Relaxed structures: Al2PAs

Biaxial strain was applied to Al2PAs in the (0001) plane. Positive strain is tensile. Indices refer to the conventional cell of the ordered crystal (R3m). On the cubic axes of the simpler crystal in which P and As aren't told apart, (0001) is of the type {111}. The atoms and the rest of the lattice relaxed, so that the only stress is the imposed one.

Al2PAs (R3m), +3.6% biaxial strain in the (0001) plane, relaxed in PBEsol (VASP):
{"group": "R3m", "cell": {"a": 4.083, "c": 18.957}, "sites": [["Al", "3a", 0, 0, 0.3762], ["Al", "3a", 0, 0, 0.8712], ["As", "3a", 0, 0, 0.0011], ["P", "3a", 0, 0, 0.5014]]}

Al2PAs (R3m), +3.6% biaxial strain in the (0001) plane, other dimensions held, relaxed in PBEsol (VASP):
{"group": "R3m", "cell": {"a": 4.083, "c": 19.315}, "sites": [["Al", "3a", 0, 0, 0.3767], ["Al", "3a", 0, 0, 0.8718], ["As", "3a", 0, 0, 0.0006], ["P", "3a", 0, 0, 0.5009]]}
